Relaxed structures: K2H2Te

In K2H2Te, every Te atom was replaced by S or Se. Each began in the structure of K2H2Te, and the atoms and the lattice relaxed within its symmetry.

K2H2Te (C2/c), relaxed in PBEsol (GPAW):
{"group": "C2/c", "cell": {"a": 10.013, "b": 5.655, "c": 9.88, "beta": 111.0}, "sites": [["H", "8f", 0.2225, 0.2979, 0.4799], ["K", "8f", 0.1265, 0.2331, 0.1268], ["Te", "4e", 0, 0.273, 0.75]]}

K2H2Te (C2/c), relaxed in PBEsol+SOC (our DFT code):
{"group": "C2/c", "cell": {"a": 10.061, "b": 5.69, "c": 9.918, "beta": 110.96}, "sites": [["H", "8f", 0.2228, 0.2979, 0.4807], ["K", "8f", 0.1266, 0.2332, 0.1271], ["Te", "4e", 0, 0.2728, 0.75]]}

K2H2Te (C2/c), relaxed in r2SCAN+SOC (our DFT code):
{"group": "C2/c", "cell": {"a": 10.164, "b": 5.766, "c": 10.041, "beta": 110.72}, "sites": [["H", "8f", 0.2241, 0.2962, 0.4814], ["K", "8f", 0.1263, 0.2358, 0.1268], ["Te", "4e", 0, 0.2688, 0.75]]}

K2H2Te (C2/c), relaxed in SCAN+rVV10 (VASP):
{"group": "C2/c", "cell": {"a": 10.074, "b": 5.718, "c": 9.939, "beta": 110.84}, "sites": [["H", "8f", 0.2242, 0.2979, 0.4819], ["K", "8f", 0.1265, 0.2352, 0.1271], ["Te", "4e", 0, 0.2687, 0.75]]}

K2H2Te (C2/c), relaxed in LDA (CP2K):
{"group": "C2/c", "cell": {"a": 9.869, "b": 5.565, "c": 9.636, "beta": 110.83}, "sites": [["H", "8f", 0.2216, 0.2985, 0.4812], ["K", "8f", 0.1279, 0.2303, 0.1285], ["Te", "4e", 0, 0.2733, 0.75]]}

K2H2S (C2/c), relaxed in PBEsol (GPAW):
{"group": "C2/c", "cell": {"a": 9.129, "b": 5.137, "c": 8.984, "beta": 111.34}, "sites": [["H", "8f", 0.2194, 0.3028, 0.4781], ["K", "8f", 0.1268, 0.231, 0.127], ["S", "4e", 0, 0.2784, 0.75]]}

K2H2S (C2/c), relaxed in PBEsol+SOC (our DFT code):
{"group": "C2/c", "cell": {"a": 9.166, "b": 5.159, "c": 9.019, "beta": 111.24}, "sites": [["H", "8f", 0.2193, 0.3019, 0.4782], ["K", "8f", 0.1269, 0.2317, 0.1269], ["S", "4e", 0, 0.2779, 0.75]]}

K2H2S (C2/c), relaxed in r2SCAN+SOC (our DFT code):
{"group": "C2/c", "cell": {"a": 9.245, "b": 5.22, "c": 9.106, "beta": 111.03}, "sites": [["H", "8f", 0.2207, 0.3004, 0.4796], ["K", "8f", 0.1267, 0.2329, 0.127], ["S", "4e", 0, 0.2743, 0.75]]}

K2H2S (C2/c), relaxed in SCAN+rVV10 (VASP):
{"group": "C2/c", "cell": {"a": 9.168, "b": 5.174, "c": 9.009, "beta": 111.12}, "sites": [["H", "8f", 0.2202, 0.3015, 0.4802], ["K", "8f", 0.1267, 0.2311, 0.1272], ["S", "4e", 0, 0.2754, 0.75]]}

K2H2S (C2/c), relaxed in LDA (CP2K):
{"group": "C2/c", "cell": {"a": 8.994, "b": 5.028, "c": 8.742, "beta": 110.98}, "sites": [["H", "8f", 0.2165, 0.3011, 0.4795], ["K", "8f", 0.1289, 0.2266, 0.1285], ["S", "4e", 0, 0.2794, 0.75]]}

K2H2Se (C2/c), relaxed in PBEsol (GPAW):
{"group": "C2/c", "cell": {"a": 9.448, "b": 5.328, "c": 9.299, "beta": 111.26}, "sites": [["H", "8f", 0.2207, 0.3014, 0.4792], ["K", "8f", 0.1267, 0.2314, 0.1273], ["Se", "4e", 0, 0.2766, 0.75]]}

K2H2Se (C2/c), relaxed in r2SCAN (our DFT code) (doubtful: this method may have relaxed the cell to another structure than the given one):
{"group": "C2/c", "cell": {"a": 9.611, "b": 5.436, "c": 9.277, "beta": 109.75}, "sites": [["H", "8f", 0.216, 0.289, 0.4919], ["K", "8f", 0.1296, 0.2321, 0.1293], ["Se", "4e", 0, 0.2707, 0.75]]}

K2H2Se (C2/c), relaxed in PBEsol+SOC (our DFT code):
{"group": "C2/c", "cell": {"a": 9.495, "b": 5.332, "c": 9.357, "beta": 111.0}, "sites": [["H", "8f", 0.2198, 0.2982, 0.4775], ["K", "8f", 0.1271, 0.2322, 0.1263], ["Se", "4e", 0, 0.276, 0.75]]}

K2H2Se (C2/c), relaxed in r2SCAN+SOC (our DFT code):
{"group": "C2/c", "cell": {"a": 9.587, "b": 5.414, "c": 9.406, "beta": 110.81}, "sites": [["H", "8f", 0.2207, 0.298, 0.482], ["K", "8f", 0.1272, 0.2329, 0.1275], ["Se", "4e", 0, 0.2728, 0.75]]}

K2H2Se (C2/c), relaxed in SCAN+rVV10 (VASP):
{"group": "C2/c", "cell": {"a": 9.501, "b": 5.356, "c": 9.322, "beta": 110.91}, "sites": [["H", "8f", 0.2206, 0.2983, 0.4804], ["K", "8f", 0.1276, 0.2311, 0.1276], ["Se", "4e", 0, 0.2745, 0.75]]}

K2H2Se (C2/c), relaxed in LDA (CP2K):
{"group": "C2/c", "cell": {"a": 9.254, "b": 5.231, "c": 9.111, "beta": 111.29}, "sites": [["H", "8f", 0.2213, 0.3028, 0.4776], ["K", "8f", 0.1265, 0.2301, 0.1276], ["Se", "4e", 0, 0.2758, 0.75]]}

K2H2Se (C2/c), held on the lattice of K2H2Te, relaxed in HSE06 (our DFT code):
{"group": "C2/c", "cell": {"a": 10.247, "b": 5.748, "c": 10.061, "beta": 110.15}, "sites": [["H", "8f", 0.2236, 0.2918, 0.4772], ["K", "8f", 0.1254, 0.2428, 0.1246], ["Se", "4e", 0, 0.2693, 0.75]]}

K2H2Se (C2/c), held on the lattice of K2H2Te, relaxed in PBEsol (GPAW):
{"group": "C2/c", "cell": {"a": 10.019, "b": 5.655, "c": 9.875, "beta": 110.99}, "sites": [["H", "8f", 0.223, 0.2975, 0.4786], ["K", "8f", 0.126, 0.2401, 0.1256], ["Se", "4e", 0, 0.2733, 0.75]]}

K2H2Se (C2/c), held on the lattice of K2H2Te, relaxed in r2SCAN (our DFT code):
{"group": "C2/c", "cell": {"a": 10.222, "b": 5.724, "c": 10.008, "beta": 110.09}, "sites": [["H", "8f", 0.2231, 0.2911, 0.4769], ["K", "8f", 0.1258, 0.2418, 0.1247], ["Se", "4e", 0, 0.2686, 0.75]]}

K2H2Se (C2/c), held on the lattice of K2H2Te, relaxed in PBEsol+SOC (our DFT code):
{"group": "C2/c", "cell": {"a": 10.14, "b": 5.63, "c": 9.885, "beta": 110.04}, "sites": [["H", "8f", 0.2208, 0.2926, 0.4782], ["K", "8f", 0.1261, 0.2399, 0.1252], ["Se", "4e", 0, 0.2721, 0.75]]}

K2H2Se (C2/c), held on the lattice of K2H2Te, relaxed in r2SCAN+SOC (our DFT code):
{"group": "C2/c", "cell": {"a": 10.208, "b": 5.73, "c": 10.023, "beta": 110.25}, "sites": [["H", "8f", 0.2235, 0.2924, 0.4777], ["K", "8f", 0.1258, 0.2417, 0.125], ["Se", "4e", 0, 0.2688, 0.75]]}

K2H2Se (C2/c), held on the lattice of K2H2Te, relaxed in SCAN+rVV10 (VASP):
{"group": "C2/c", "cell": {"a": 10.059, "b": 5.726, "c": 9.95, "beta": 110.95}, "sites": [["H", "8f", 0.2245, 0.297, 0.4797], ["K", "8f", 0.1255, 0.2414, 0.1258], ["Se", "4e", 0, 0.2692, 0.75]]}

K2H2Se (C2/c), held on the lattice of K2H2Te, relaxed in LDA (CP2K):
{"group": "C2/c", "cell": {"a": 9.953, "b": 5.525, "c": 9.552, "beta": 109.84}, "sites": [["H", "8f", 0.2191, 0.291, 0.4777], ["K", "8f", 0.1277, 0.2374, 0.1262], ["Se", "4e", 0, 0.2707, 0.75]]}
